Relaxed structures: La4RhIn

Films of La4RhIn with (001) faces were cut to different thicknesses. Each has the bulk's composition, and bare surfaces. Indices refer to the conventional cell of the ordered crystal (C2/c). The in-plane lattice was held at the bulk's, and all atoms relaxed.

The (001) surface of La4RhIn (C2/c), 5.6 Å film, relaxed in r2SCAN:
12
Lattice="8.5992 -0.0617 0 -3.8181 7.7054 0 0 0 17.7909" pbc="T T F"
La 7.935 0.514 6.81
La -1.412 6.032 6.915
La 1.654 4.425 7.604
Rh 4.389 5.893 7.778
In 2.519 1.263 8.203
La 5.365 3.328 8.275
La 5.463 0.174 9.516
In -0.29 2.301 9.588
Rh 2.621 5.315 10.013
La -3.242 6.844 10.187
La -0.177 5.237 10.876
La 2.893 2.988 10.981

The (001) surface of La4RhIn (C2/c), 5.6 Å film, relaxed in PBEsol:
12
Lattice="8.3269 -0.0054 0 -3.6483 7.4851 0 0 0 17.7909" pbc="T T F"
La 7.674 0.711 6.795
La -1.38 5.686 7.01
La 1.687 4.303 7.564
Rh 4.182 5.869 7.759
In 2.453 1.145 8.2
La 5.155 3.274 8.367
La 5.354 0.208 9.424
In -0.271 2.343 9.591
Rh 2.678 5.098 10.032
La -3.154 6.669 10.226
La -0.087 5.287 10.781
La 2.834 2.771 10.996

The (001) surface of La4RhIn (C2/c), 8.4 Å film, relaxed in r2SCAN:
18
Lattice="8.5992 -0.0617 0 -3.8181 7.7054 0 0 0 20.5883" pbc="T T F"
La -1.731 6.26 6.466
La -0.361 1.279 7.062
In 2.952 1.5 7.38
Rh 4.272 6.309 7.662
La 1.736 4.638 7.927
La 5.403 3.622 8.445
La 5.471 0.164 9.274
La -3.018 6.956 9.952
In -0.752 2.24 10.294
Rh 2.998 5.212 10.294
La 2.616 2.153 10.636
La 0.019 5.258 11.314
La 5.48 3.744 12.144
La 2.961 6.597 12.661
Rh 2.569 3.586 12.926
In -2.284 6.938 13.208
La 0.283 2.309 13.526
La 3.805 1.3 14.123

The (001) surface of La4RhIn (C2/c), 8.4 Å film, relaxed in PBEsol:
18
Lattice="8.3269 -0.0054 0 -3.6483 7.4851 0 0 0 20.5883" pbc="T T F"
La -1.712 5.93 6.497
La -0.471 1.191 7.086
In 2.811 1.366 7.39
Rh 4.056 6.111 7.748
La 1.597 4.452 7.961
La 5.217 3.489 8.463
La 5.291 0.175 9.31
La -2.788 6.725 9.948
In -0.668 2.149 10.294
Rh 3.001 5.058 10.294
La 2.617 2.049 10.641
La 0.067 5.141 11.279
La 5.381 3.751 12.125
La 2.931 6.585 12.627
Rh 2.516 3.648 12.84
In -2.09 6.849 13.199
La 0.28 2.392 13.502
La 3.803 1.429 14.091

The (001) surface of La4RhIn (C2/c), 11.2 Å film, relaxed in r2SCAN:
24
Lattice="8.5992 -0.0617 0 -3.8181 7.7054 0 0 0 23.3856" pbc="T T F"
La -1.597 6.302 6.439
La -0.324 1.233 6.943
In 2.961 1.506 7.574
Rh 4.377 6.305 7.645
La 1.752 4.59 7.827
La 5.423 3.721 8.436
La 5.528 0.092 9.21
La -2.821 7.099 9.886
In -0.702 2.255 10.114
Rh 3.043 5.218 10.19
La 2.65 2.463 10.869
La -0.007 5.292 11.161
La 5.741 3.875 12.224
La 3.084 6.705 12.516
Rh 2.691 3.949 13.196
In -2.163 6.975 13.272
La -0.044 2.13 13.5
La 4.025 1.37 14.176
La 0.312 5.447 14.95
La 3.982 4.577 15.558
Rh 1.358 2.863 15.74
In 6.591 -0.044 15.811
La 1.277 0.291 16.442
La -1.268 2.928 16.947

The (001) surface of La4RhIn (C2/c), 11.2 Å film, relaxed in PBEsol:
24
Lattice="8.3269 -0.0054 0 -3.6483 7.4851 0 0 0 23.3856" pbc="T T F"
La -1.752 5.981 6.496
La -0.518 1.169 6.955
In 2.723 1.385 7.584
Rh 4.071 6.096 7.756
La 1.55 4.466 7.96
La 5.156 3.523 8.521
La 5.318 0.177 9.262
La -2.672 6.792 9.916
In -0.587 2.221 10.079
Rh 3.051 5.036 10.318
La 2.598 2.257 10.899
La 0.053 5.229 11.203
La 5.559 3.742 12.182
La 3.013 6.714 12.487
Rh 2.56 3.935 13.068
In -2.128 6.755 13.307
La -0.043 2.184 13.47
La 3.941 1.309 14.124
La 0.455 5.448 14.865
La 4.061 4.505 15.426
Rh 1.541 2.875 15.63
In 6.537 0.101 15.802
La 1.451 0.322 16.431
La -0.964 2.995 16.89
